Triclinic Ca4GeTe3Se2 from first principles

This crystal was built from Ca4GeSe5 (I4) by replacing 60% of the Se by Te in an ordered pattern.

Method
Structure relaxed by HSE06 in the program VASP. Also run on that structure: revTPSS (VASP). Relaxed separately: r2SCAN (VASP) and the machine-learned potential PET-OMAD-S.

Computing times, on virtual CPUs of a shared Intel Xeon server
Method | k-points | One run
HSE06 (VASP) | 2×2×2 | 7.1 min on 8 CPUs
r2SCAN (VASP) | 5×5×5 | 4.8 min on 8 CPUs
revTPSS (VASP) | 5×5×5 | 11 min on 2 CPUs
PET-OMAD-S | n/a | under 1 s on 1 CPU
One run is the wall time to compute the 10-atom cell from scratch, at fixed geometry with those k-points, plus any analysis of its bands, orbitals and charges, which differs between methods. Semilocal runs correct the energies, forces and stresses of HSE06 (VASP) for a coarse k-mesh, and a single run's time leaves them out.

Spin-orbit coupling is left out of the properties listed below, though the crystal holds Te. The HSE06 k-mesh is coarse, which can put its gap about 0.1 eV off.

Properties
Band gap (eV): HSE06 gives 2.50, r2SCAN gives 2.13, revTPSS gives 1.83
Formation energy (eV/atom): HSE06 gives −1.564, r2SCAN gives −1.631, PET-OMAD-S gives −1.436
Volume per atom (Å³): HSE06 gives 29.57, r2SCAN gives 29.64, PET-OMAD-S gives 28.35
Bulk modulus (GPa): PET-OMAD-S gives 41
Harmonic-mean hole mass (m_e): r2SCAN gives 0.67

In HSE06 the gap is indirect; the conduction edge is mainly Ca d.

Stability
At 0 K, PET-OMAD-S finds no imaginary vibration in a supercell of 80 atoms. Its HSE06 energy of mixing from Ca4GeSe5 and Ca4GeTe5 in the I4 structure is +21 meV/atom.

Structure
Triclinic, P1 (No. 1), with a = 6.247 Å, b = 7.522 Å, c = 7.550 Å, α = 80.3°, β = 65.9°, γ = 65.9°
Ca (0.289, 0.605, 0.821), (0.102, 0.204, 0.596), (0.710, 0.384, 0.194), (0.916, 0.791, 0.379)
Ge (0.443, 0.010, 0.007)
Se (0.042, 0.002, 0.997), (0.199, 0.393, 0.199)
Te (0.790, 0.617, 0.806), (0.598, 0.195, 0.610), (0.405, 0.799, 0.391)

Ge has 2 Se at 2.56 to 2.96 and 3 Te at 3.03 to 3.05 Å.